Relaxed structures: Hf4AlP

Films of Hf4AlP with (101) faces were cut to different thicknesses. Each has the bulk's composition, and bare surfaces. Indices refer to the conventional cell of the ordered crystal (P4/mcc). The in-plane lattice was held at the bulk's, and all atoms relaxed.

Hf4AlP (P4/mcc), relaxed in PBEsol:
{"group": "P4/mcc", "cell": {"a": 6.479, "c": 5.262}, "sites": [["Al", "2a", 0, 0, 0.25], ["Hf", "8m", 0.1658, 0.354, 0], ["P", "2c", 0.5, 0.5, 0.25]]}

The (101) surface of Hf4AlP (P4/mcc), 4.1 Å film, relaxed in r2SCAN:
12
Lattice="6.5356 0 0 0 8.4086 0 0 0 15.8851" pbc="T T F"
P 3.176 3.532 6.633
Hf 4.034 0.791 6.731
Al 0.08 7.667 6.655
Hf 0.927 4.893 6.789
Hf 4.314 5.899 7.314
Hf 1.225 1.821 7.657
Hf 5.31 3.26 8.228
Hf 2.221 7.591 8.571
Hf 5.608 0.189 9.096
Hf 2.501 4.29 9.154
Al 6.456 5.823 9.23
P 3.36 1.55 9.252

The (101) surface of Hf4AlP (P4/mcc), 4.1 Å film, relaxed in PBEsol:
12
Lattice="6.4793 0 0 0 8.347 0 0 0 15.8851" pbc="T T F"
Al 0.101 7.659 6.587
Hf 3.975 0.818 6.725
P 3.157 3.51 6.661
Hf 0.94 4.901 6.851
Hf 4.291 5.866 7.343
Hf 1.213 1.82 7.646
Hf 5.267 3.224 8.239
Hf 2.188 7.525 8.542
Hf 5.539 0.143 9.035
P 3.322 1.534 9.224
Hf 2.504 4.227 9.16
Al 6.378 5.732 9.298

The (101) surface of Hf4AlP (P4/mcc), 6.1 Å film, relaxed in r2SCAN:
18
Lattice="6.5356 0 0 0 8.4086 0 0 0 17.9251" pbc="T T F"
Hf 0.986 4.877 6.646
Hf 4.203 0.884 6.714
P 3.219 3.56 6.736
Al 0.048 7.59 6.69
Hf 4.283 5.888 7.311
Hf 1.138 1.781 7.438
Hf 5.454 3.272 8.567
Hf 2.299 7.604 8.601
P 3.284 1.709 8.963
Al 0.01 5.913 8.963
Hf 2.299 4.223 9.324
Hf 5.454 0.146 9.358
Hf 1.138 1.637 10.487
Hf 4.283 5.938 10.614
Hf 4.203 2.533 11.211
Al 0.048 4.236 11.235
P 3.219 8.267 11.189
Hf 0.986 6.949 11.28

The (101) surface of Hf4AlP (P4/mcc), 6.1 Å film, relaxed in PBEsol:
18
Lattice="6.4793 0 0 0 8.347 0 0 0 17.9251" pbc="T T F"
Hf 4.156 0.851 6.735
Hf 1.013 4.838 6.67
Al 0.05 7.525 6.69
P 3.208 3.487 6.816
Hf 4.234 5.824 7.313
Hf 1.118 1.776 7.45
Hf 5.397 3.246 8.579
Hf 2.277 7.554 8.585
P 3.24 1.696 8.963
Al 0.005 5.87 8.963
Hf 5.397 0.146 9.346
Hf 2.277 4.186 9.34
Hf 1.118 1.617 10.475
Hf 4.234 5.916 10.612
P 3.208 8.253 11.109
Hf 4.156 2.542 11.19
Al 0.05 4.214 11.235
Hf 1.013 6.901 11.255

The (101) surface of Hf4AlP (P4/mcc), 8.2 Å film, relaxed in r2SCAN:
24
Lattice="6.5356 0 0 0 8.4086 0 0 0 19.9651" pbc="T T F"
Hf 0.841 4.799 6.609
Hf 4.143 0.971 6.731
P 3.129 3.583 6.688
Al 0.048 7.583 6.686
Hf 4.255 5.872 7.291
Hf 1.085 1.768 7.502
Hf 5.38 3.348 8.493
Hf 2.313 7.617 8.562
P 3.25 1.753 9.039
Al 0.004 5.955 8.95
Hf 5.472 0.176 9.258
Hf 2.277 4.249 9.297
Hf 1.063 1.578 10.707
Hf 4.259 5.914 10.668
P 3.286 0.001 10.927
Al 6.531 4.208 11.015
Hf 4.222 2.546 11.403
Hf 1.156 6.815 11.472
Hf 5.45 8.395 12.463
Hf 2.28 4.291 12.674
Hf 2.393 0.783 13.234
Al 6.488 2.58 13.279
P 3.407 6.58 13.277
Hf 5.694 5.364 13.356

The (101) surface of Hf4AlP (P4/mcc), 8.2 Å film, relaxed in PBEsol:
24
Lattice="6.4793 0 0 0 8.347 0 0 0 19.9651" pbc="T T F"
Hf 0.855 4.732 6.636
Al 0.05 7.509 6.697
Hf 4.103 0.923 6.755
P 3.123 3.5 6.771
Hf 4.199 5.809 7.297
Hf 1.076 1.743 7.517
Hf 5.332 3.319 8.5
Hf 2.296 7.559 8.572
Al 0.003 5.909 8.952
P 3.219 1.73 9.054
Hf 5.422 0.178 9.264
Hf 2.262 4.212 9.305
Hf 1.057 1.564 10.702
Hf 4.217 5.876 10.66
P 3.26 0.011 10.912
Al 6.477 4.179 11.013
Hf 4.184 2.529 11.393
Hf 1.147 6.769 11.465
Hf 5.403 8.345 12.449
Hf 2.28 4.28 12.668
Hf 2.376 0.818 13.21
P 3.356 6.588 13.195
Al 6.429 2.579 13.268
Hf 5.624 5.357 13.329
